Relaxed structures: Mo4Ag

In Mo4Ag, every Mo atom was replaced by Nb, Ta or W. Each began in the structure of Mo4Ag, and the atoms and the lattice relaxed within its symmetry.

Mo4Ag (I4/m), relaxed in BEEF-vdW (VASP):
{"group": "I4/m", "cell": {"a": 7.144, "c": 3.206}, "sites": [["Ag", "2a", 0, 0, 0], ["Mo", "8h", 0.1133, 0.6843, 0.5]]}

Mo4Ag (I4/m), relaxed in r2SCAN+SOC (our DFT code):
{"group": "I4/m", "cell": {"a": 7.071, "c": 3.195}, "sites": [["Ag", "2a", 0, 0, 0], ["Mo", "8h", 0.1134, 0.6854, 0.5]]}

Mo4Ag (I4/m), relaxed in HSE06 (our DFT code):
{"group": "I4/m", "cell": {"a": 7.044, "c": 3.181}, "sites": [["Ag", "2a", 0, 0, 0], ["Mo", "8h", 0.1133, 0.6847, 0.5]]}

Mo4Ag (I4/m), relaxed in HISS (our DFT code):
{"group": "I4/m", "cell": {"a": 7.023, "c": 3.183}, "sites": [["Ag", "2a", 0, 0, 0], ["Mo", "8h", 0.1123, 0.6847, 0.5]]}

Nb4Ag (I4/m), relaxed in PBEsol (our DFT code):
{"group": "I4/m", "cell": {"a": 7.195, "c": 3.393}, "sites": [["Ag", "2a", 0, 0, 0], ["Nb", "8h", 0.1031, 0.6902, 0.5]]}

Nb4Ag (I4/m), relaxed in BEEF-vdW (VASP):
{"group": "I4/m", "cell": {"a": 7.326, "c": 3.426}, "sites": [["Ag", "2a", 0, 0, 0], ["Nb", "8h", 0.1009, 0.689, 0.5]]}

Nb4Ag (I4/m), relaxed in r2SCAN+SOC (our DFT code):
{"group": "I4/m", "cell": {"a": 7.267, "c": 3.424}, "sites": [["Ag", "2a", 0, 0, 0], ["Nb", "8h", 0.1012, 0.6901, 0.5]]}

Ta4Ag (I4/m), relaxed in PBEsol (our DFT code):
{"group": "I4/m", "cell": {"a": 7.182, "c": 3.416}, "sites": [["Ag", "2a", 0, 0, 0], ["Ta", "8h", 0.0986, 0.6927, 0.5]]}

Ta4Ag (I4/m), relaxed in BEEF-vdW (VASP):
{"group": "I4/m", "cell": {"a": 7.321, "c": 3.438}, "sites": [["Ag", "2a", 0, 0, 0], ["Ta", "8h", 0.0969, 0.6917, 0.5]]}

Ta4Ag (I4/m), relaxed in r2SCAN+SOC (our DFT code):
{"group": "I4/m", "cell": {"a": 7.245, "c": 3.423}, "sites": [["Ag", "2a", 0, 0, 0], ["Ta", "8h", 0.0979, 0.6927, 0.5]]}

W4Ag (I4/m), relaxed in r2SCAN (our DFT code):
{"group": "I4/m", "cell": {"a": 7.114, "c": 3.196}, "sites": [["Ag", "2a", 0, 0, 0], ["W", "8h", 0.1092, 0.6898, 0.5]]}

W4Ag (I4/m), relaxed in PBEsol (our DFT code):
{"group": "I4/m", "cell": {"a": 7.074, "c": 3.182}, "sites": [["Ag", "2a", 0, 0, 0], ["W", "8h", 0.1094, 0.69, 0.5]]}

W4Ag (I4/m), relaxed in BEEF-vdW (VASP):
{"group": "I4/m", "cell": {"a": 7.194, "c": 3.202}, "sites": [["Ag", "2a", 0, 0, 0], ["W", "8h", 0.1091, 0.689, 0.5]]}

W4Ag (I4/m), relaxed in r2SCAN+SOC (our DFT code):
{"group": "I4/m", "cell": {"a": 7.116, "c": 3.197}, "sites": [["Ag", "2a", 0, 0, 0], ["W", "8h", 0.1085, 0.69, 0.5]]}

W4Ag (I4/m), relaxed in HSE06 (our DFT code):
{"group": "I4/m", "cell": {"a": 7.104, "c": 3.19}, "sites": [["Ag", "2a", 0, 0, 0], ["W", "8h", 0.1086, 0.69, 0.5]]}

W4Ag (I4/m), relaxed in HISS (our DFT code):
{"group": "I4/m", "cell": {"a": 7.09, "c": 3.183}, "sites": [["Ag", "2a", 0, 0, 0], ["W", "8h", 0.1075, 0.6907, 0.5]]}

Nb4Ag (I4/m), held on the lattice of Mo4Ag, relaxed in r2SCAN (our DFT code):
{"group": "I4/m", "cell": {"a": 7.071, "c": 3.194}, "sites": [["Ag", "2a", 0, 0, 0], ["Nb", "8h", 0.1062, 0.6915, 0.5]]}

Nb4Ag (I4/m), held on the lattice of Mo4Ag, relaxed in PBEsol (our DFT code):
{"group": "I4/m", "cell": {"a": 7.016, "c": 3.176}, "sites": [["Ag", "2a", 0, 0, 0], ["Nb", "8h", 0.1082, 0.6911, 0.5]]}

Nb4Ag (I4/m), held on the lattice of Mo4Ag, relaxed in BEEF-vdW (VASP):
{"group": "I4/m", "cell": {"a": 7.144, "c": 3.206}, "sites": [["Ag", "2a", 0, 0, 0], ["Nb", "8h", 0.1056, 0.6909, 0.5]]}

Nb4Ag (I4/m), held on the lattice of Mo4Ag, relaxed in r2SCAN+SOC (our DFT code):
{"group": "I4/m", "cell": {"a": 7.071, "c": 3.195}, "sites": [["Ag", "2a", 0, 0, 0], ["Nb", "8h", 0.1061, 0.6916, 0.5]]}
